Relaxed structures: GaSc5N6

A uniaxial stress strained GaSc5N6 along [0001]. Positive strain is tensile. The atoms and the rest of the lattice relaxed, so that the only stress is the imposed one.

GaSc5N6 (P-6m2), -1.5% uniaxial strain along [0001], relaxed in r2SCAN (VASP):
{"group": "P-6m2", "cell": {"a": 3.697, "c": 13.197}, "sites": [["Ga", "1b", 0, 0, 0.5], ["N", "1a", 0, 0, 0], ["N", "1f", "2/3", "1/3", 0.5], ["N", "2g", 0, 0, 0.3378], ["N", "2i", "2/3", "1/3", 0.1687], ["Sc", "1e", "2/3", "1/3", 0], ["Sc", "2g", 0, 0, 0.169], ["Sc", "2i", "2/3", "1/3", 0.3387]]}

GaSc5N6 (P-6m2), -1.5% uniaxial strain along [0001], relaxed in PBEsol (Quantum ESPRESSO):
{"group": "P-6m2", "cell": {"a": 3.666, "c": 13.095}, "sites": [["Ga", "1b", 0, 0, 0.5], ["N", "1a", 0, 0, 0], ["N", "1f", "2/3", "1/3", 0.5], ["N", "2g", 0, 0, 0.3363], ["N", "2i", "2/3", "1/3", 0.1683], ["Sc", "1e", "2/3", "1/3", 0], ["Sc", "2g", 0, 0, 0.1686], ["Sc", "2i", "2/3", "1/3", 0.3379]]}

GaSc5N6 (P-6m2), +1.5% uniaxial strain along [0001], relaxed in r2SCAN (VASP):
{"group": "P-6m2", "cell": {"a": 3.668, "c": 13.599}, "sites": [["Ga", "1b", 0, 0, 0.5], ["N", "1a", 0, 0, 0], ["N", "1f", "2/3", "1/3", 0.5], ["N", "2g", 0, 0, 0.3364], ["N", "2i", "2/3", "1/3", 0.1684], ["Sc", "1e", "2/3", "1/3", 0], ["Sc", "2g", 0, 0, 0.1685], ["Sc", "2i", "2/3", "1/3", 0.3383]]}

GaSc5N6 (P-6m2), +1.5% uniaxial strain along [0001], relaxed in PBEsol (Quantum ESPRESSO):
{"group": "P-6m2", "cell": {"a": 3.637, "c": 13.494}, "sites": [["Ga", "1b", 0, 0, 0.5], ["N", "1a", 0, 0, 0], ["N", "1f", "2/3", "1/3", 0.5], ["N", "2g", 0, 0, 0.3348], ["N", "2i", "2/3", "1/3", 0.1679], ["Sc", "1e", "2/3", "1/3", 0], ["Sc", "2g", 0, 0, 0.168], ["Sc", "2i", "2/3", "1/3", 0.3373]]}

GaSc5N6 (P-6m2), +3% uniaxial strain along [0001], relaxed in r2SCAN (VASP):
{"group": "P-6m2", "cell": {"a": 3.655, "c": 13.8}, "sites": [["Ga", "1b", 0, 0, 0.5], ["N", "1a", 0, 0, 0], ["N", "1f", "2/3", "1/3", 0.5], ["N", "2g", 0, 0, 0.3359], ["N", "2i", "2/3", "1/3", 0.1682], ["Sc", "1e", "2/3", "1/3", 0], ["Sc", "2g", 0, 0, 0.1683], ["Sc", "2i", "2/3", "1/3", 0.3382]]}

GaSc5N6 (P-6m2), +3% uniaxial strain along [0001], relaxed in PBEsol (Quantum ESPRESSO):
{"group": "P-6m2", "cell": {"a": 3.625, "c": 13.693}, "sites": [["Ga", "1b", 0, 0, 0.5], ["N", "1a", 0, 0, 0], ["N", "1f", "2/3", "1/3", 0.5], ["N", "2g", 0, 0, 0.334], ["N", "2i", "2/3", "1/3", 0.1677], ["Sc", "1e", "2/3", "1/3", 0], ["Sc", "2g", 0, 0, 0.1677], ["Sc", "2i", "2/3", "1/3", 0.3369]]}

GaSc5N6 (P-6m2), +3% uniaxial strain along [0001], relaxed in LDA (GPAW):
{"group": "P-6m2", "cell": {"a": 3.592, "c": 13.576}, "sites": [["Ga", "1b", 0, 0, 0.5], ["N", "1a", 0, 0, 0], ["N", "1f", "2/3", "1/3", 0.5], ["N", "2g", 0, 0, 0.3336], ["N", "2i", "2/3", "1/3", 0.1676], ["Sc", "1e", "2/3", "1/3", 0], ["Sc", "2g", 0, 0, 0.1677], ["Sc", "2i", "2/3", "1/3", 0.3366]]}

GaSc5N6 (P-6m2), +3% uniaxial strain along [0001], other dimensions held, relaxed in r2SCAN (VASP):
{"group": "P-6m2", "cell": {"a": 3.681, "c": 13.8}, "sites": [["Ga", "1b", 0, 0, 0.5], ["N", "1a", 0, 0, 0], ["N", "1f", "2/3", "1/3", 0.5], ["N", "2g", 0, 0, 0.3362], ["N", "2i", "2/3", "1/3", 0.1683], ["Sc", "1e", "2/3", "1/3", 0], ["Sc", "2g", 0, 0, 0.1684], ["Sc", "2i", "2/3", "1/3", 0.3383]]}

GaSc5N6 (P-6m2), +3% uniaxial strain along [0001], other dimensions held, relaxed in PBEsol (Quantum ESPRESSO):
{"group": "P-6m2", "cell": {"a": 3.651, "c": 13.693}, "sites": [["Ga", "1b", 0, 0, 0.5], ["N", "1a", 0, 0, 0], ["N", "1f", "2/3", "1/3", 0.5], ["N", "2g", 0, 0, 0.3342], ["N", "2i", "2/3", "1/3", 0.1677], ["Sc", "1e", "2/3", "1/3", 0], ["Sc", "2g", 0, 0, 0.1678], ["Sc", "2i", "2/3", "1/3", 0.337]]}
